Cs2P2SO5 (Imm2)

This crystal was derived from CsPS3 (Immm) by replacing 83.3% of the S by O in an ordered pattern.

The geometry is from HSE06 (our DFT code, 420 eV cutoff) under symmetry constraints. Single-point runs followed with r2SCAN+D3(BJ) (GPAW). Values from r2SCAN (our DFT code) and the machine-learned potential MACE-MPA-0+D3(BJ) follow a separate relaxation.

Computing times, on virtual CPUs of a shared AMD EPYC server
Method | k-points | One run
HSE06 (our DFT code) | 4×4×4 | 71 s on 2 CPUs
r2SCAN (our DFT code) | 4×4×4 | 34 s on 1 CPU
r2SCAN+D3(BJ) (GPAW) | 4×4×4 | not given
B1WC (VASP) | 2×2×2 | not given
HSE06+BSE (VASP) | 4×4×4 | not given
MACE-MPA-0+D3(BJ) | n/a | under 1 s on 1 CPU
One run is the wall time to compute the 10-atom cell from scratch, at fixed geometry with those k-points, plus any analysis of its bands, orbitals and charges, which differs between methods. The time of a method with +BSE in its name includes its semilocal bands and screening, but not the run whose gap it borrows.

The formation energy's elemental references include orthorhombic P and the S8 molecule.

Orthorhombic, Imm2 (No. 44), with a = 6.840 Å, b = 8.658 Å, c = 8.511 Å
P 4d (0, 0.350, 0.995)
O 2b (1/2, 0, 0.376), 8e (0.312, 0.235, 0.480)
S 2b (0, 1/2, 0.193)
Cs 2a (0, 0, 0.755), 2a (0, 0, 0.267)

At 0 K, HSE06 finds it unstable, with imaginary vibration at the zone centre (down to 53i cm⁻¹).

Property | HSE06 | r2SCAN | MACE-MPA-0+D3(BJ) | r2SCAN+D3(BJ)
Band gap (eV) | 5.52 | 4.75 | n/a | 4.76
Formation energy (eV/atom) | −1.977 | −2.062 | −2.072 | n/a
Volume per atom (Å³) | 25.20 | 23.76 | 23.05 | n/a
Harmonic-mean electron mass (m_e) | n/a | 0.861 | n/a | n/a

PBEsol+D3(BJ) in the program VASP disagrees on the volume per atom, giving 21.16 Å³. Excitons were added by the Bethe-Salpeter equation (HSE06+BSE, in VASP), on r2SCAN bands moved rigidly to the gap of HSE06. In tests, such excitons' binding energies lay 10 to 90% above those of published calculations. The ions are held still. In a polar crystal their screening weakens the real binding, at times severalfold if it is well under 1 eV. HSE06's gap is often 1 to 3 eV too narrow in a wide-gap crystal, and about 1 eV in a thin film, which puts the excitons too low by as much, and an index up to 15% too high. In HSE06+BSE, the lowest direct exciton's binding energy is 2.95 eV and the lowest bright exciton's energy is 4.24 eV. The binding energy counts from the smallest direct gap, and that exciton is dark or weak.